Zr5NbN6 (P-6m2)

Zr5NbN6 was modelled from Ta5NbN6 (P3m1; itself made from TaN by substitution) by replacing Ta by Zr.

Structure relaxed by r2SCAN in the program VASP. Relaxed separately: PBE (VASP) and the machine-learned potential PET-OMat-S.

Computing times, on virtual CPUs of a shared server
Method | k-points | One run
r2SCAN (VASP) | 12×12×2 | 4.3 min on 4 CPUs
PBE (VASP) | 12×12×2 | 3.4 min on 2 CPUs
PET-OMat-S | n/a | under 1 s on 1 CPU
One run is the wall time to compute the 12-atom cell from scratch, at fixed geometry with those k-points, plus any analysis of its bands, orbitals and charges, which differs between methods.

The cell's proportions changed by 59% as it relaxed. The density of states is a broadened average over interpolated bands, and can be 20% or more from the value at the Fermi level itself.

The crystal is hexagonal (P-6m2). Its primitive cell in extended XYZ format, in Å:
12
Lattice="3.747 0 0 -1.8735 3.245 0 0 0 13.6776" pbc="T T T"
N 1.873 1.082 2.056
N 0 0 4.314
N 1.873 1.082 6.577
N 0 0 8.839
N 1.873 1.082 11.097
N 0 0 13.415
Nb 0 0 6.577
Zr 1.873 1.082 13.415
Zr 0 0 2.032
Zr 1.873 1.082 4.385
Zr 1.873 1.082 8.768
Zr 0 0 11.122

Property | Method and value
Formation energy (eV/atom) | r2SCAN gives −1.709, PBE gives −1.502, PET-OMat-S gives −1.562
Volume per atom (Å³) | r2SCAN gives 13.86, PBE gives 13.94, PET-OMat-S gives 13.97
Bulk modulus (GPa) | PET-OMat-S gives 202
Density of states within 0.4 eV of E_F (states/eV per atom) | r2SCAN gives 0.43, PBE gives 0.46

It has no band gap in r2SCAN, and the states at the Fermi level are mainly Zr d and Nb d.

At 0 K, PET-OMat-S finds no imaginary vibration in a supercell of 48 atoms.